Computed properties of SiC2As4 (Pn-3m)

This crystal was modelled from SiC2N4 (Pn-3m) by replacing N by As.

Method
Structure relaxed by r2SCAN in our DFT code. Relaxed separately: PBEsol (our DFT code), the machine-learned potential PET-MAD-S 1.6 and MS0 (VASP).

Computing times, on virtual CPUs of a shared AMD EPYC server
Method | k-points | One run
r2SCAN (our DFT code) | 4×4×4 | 62 s on 2 CPUs
r2SCAN (GPAW) | 4×4×4 | not given
PBEsol (our DFT code) | 4×4×4 | 69 s on 1 CPU
r2SCAN+SOC (our DFT code) | 4×4×4 | 88 s on 8 CPUs
MS0 (VASP) | 4×4×4 | not given
N12-SX (VASP) | 2×2×2 | not given
HSE06 (VASP) | 2×2×2 | not given
PET-MAD-S 1.6 | n/a | under 1 s on 1 CPU
One run is the wall time to compute the 14-atom cell from scratch, at fixed geometry with those k-points, plus any analysis of its bands, orbitals and charges, which differs between methods.

A machine-learned potential finds that this structure, once disturbed, distorts and gains at least 698 meV per atom. The formation energy's elemental references include diamond-cubic C. MS0 is the first meta-GGA “made simple”. The density of states is a broadened average over interpolated bands, and can be 20% or more from the value at the Fermi level itself.

Structure
{"space_group": "Pn-3m (No. 224, origin choice 1)", "abc_angstrom": [9.928, 9.928, 9.928], "angles": [90, 90, 90], "sites": [["C", "4c", 0.25, 0.25, 0.75], ["As", "8e", 0.1486, 0.1486, 0.8514], ["Si", "2a", 0, 0, 0]]}

Stability
At 0 K, PBEsol finds it unstable, with imaginary vibration at the zone centre (down to 222i cm⁻¹). In r2SCAN it is unstable against its elements.

Properties
Property | Method and value
Formation energy (eV/atom) | r2SCAN gives 1.721, PBEsol gives 1.772, PET-MAD-S 1.6 gives 1.641, MS0 gives 1.869
Volume per atom (Å³) | r2SCAN gives 69.90, PBEsol gives 69.12, PET-MAD-S 1.6 gives 58.04, MS0 gives 70.79
Density of states within 0.4 eV of E_F (states/eV per atom) | r2SCAN gives 0.77, PBEsol gives 0.76, MS0 gives 0.74
Highest phonon at Γ (cm⁻¹) | PBEsol gives 1016, PET-MAD-S 1.6 gives 1111

It has no band gap in r2SCAN, and the states at the Fermi level are mainly As p.